Relaxed structures: GaAlN2

The amount of Zn in GaAlN2 was varied, by putting it in place of one Al atom in cells of 36 and 16 atoms. In each cell the atoms and the lattice relaxed.

Zn substituting for Al in GaAlN2 (P3m1), 11.1% Zn, spin-polarized, relaxed in PBEsol (VASP):
{"group": "R3m", "cell": {"a": 9.462, "c": 15.319}, "sites": [["Al", "3a", 0, 0, 0.2238], ["Al", "3a", 0, 0, 0.5572], ["Al", "18c", 0.0005, 0.3334, 0.8902], ["Ga", "9b", 0.1103, 0.5551, 0.3885], ["Ga", "9b", 0.1109, 0.5554, 0.7222], ["Ga", "9b", 0.1109, 0.5554, 0.0556], ["N", "3a", 0, 0, 0.0994], ["N", "3a", 0, 0, 0.4324], ["N", "3a", 0, 0, 0.7586], ["N", "9b", 0.0996, 0.5498, 0.5966], ["N", "9b", 0.1105, 0.5553, 0.2601], ["N", "9b", 0.1108, 0.5554, 0.9277], ["N", "18c", 0.0005, 0.3337, 0.4326], ["Zn", "3a", 0, 0, 0.8895]]}

Zn substituting for Al in GaAlN2 (P3m1), 25% Zn, relaxed in PBEsol (VASP):
16
Lattice="-1.5847 2.7308 -5.132 1.5726 -2.7378 -5.132 -3.164 -5.4724 -0.0075" pbc="T T T"
N -1.589 -0.924 -8.38
N -3.166 -3.651 -8.277
Ga -1.585 -2.738 -7.692
Ga -0.013 -0.014 -7.693
N -0.071 0.026 -5.758
N -1.583 -2.737 -5.723
Al -3.168 -3.652 -5.164
Al -0.01 -3.654 -5.152
Al -1.591 -0.916 -5.152
Zn -1.587 -6.385 -5.138
N -3.167 -3.651 -3.249
N -1.589 -0.911 -3.248
Ga -1.584 -2.737 -2.575
Ga -0.012 -0.001 -2.561
N -1.516 -2.698 -0.643
N -0.006 -0.071 -0.626
